Relaxed structures: LuScP2

In LuScP2, a fraction x of the P atoms was replaced by As. Every composition used one cell of 8 atoms with 4 of these sites, and the atoms and the lattice relaxed.

LuScP2 (P4/mmm), relaxed in PBE (VASP):
{"group": "P4/mmm", "cell": {"a": 3.843, "c": 5.432}, "sites": [["Lu", "1a", 0, 0, 0], ["P", "1b", 0, 0, 0.5], ["P", "1c", 0.5, 0.5, 0], ["Sc", "1d", 0.5, 0.5, 0.5]]}

LuScAs2 (P4/mmm), relaxed in PBE (VASP):
{"group": "P4/mmm", "cell": {"a": 3.963, "c": 5.602}, "sites": [["As", "1b", 0, 0, 0.5], ["As", "1c", 0.5, 0.5, 0], ["Lu", "1a", 0, 0, 0], ["Sc", "1d", 0.5, 0.5, 0.5]]}
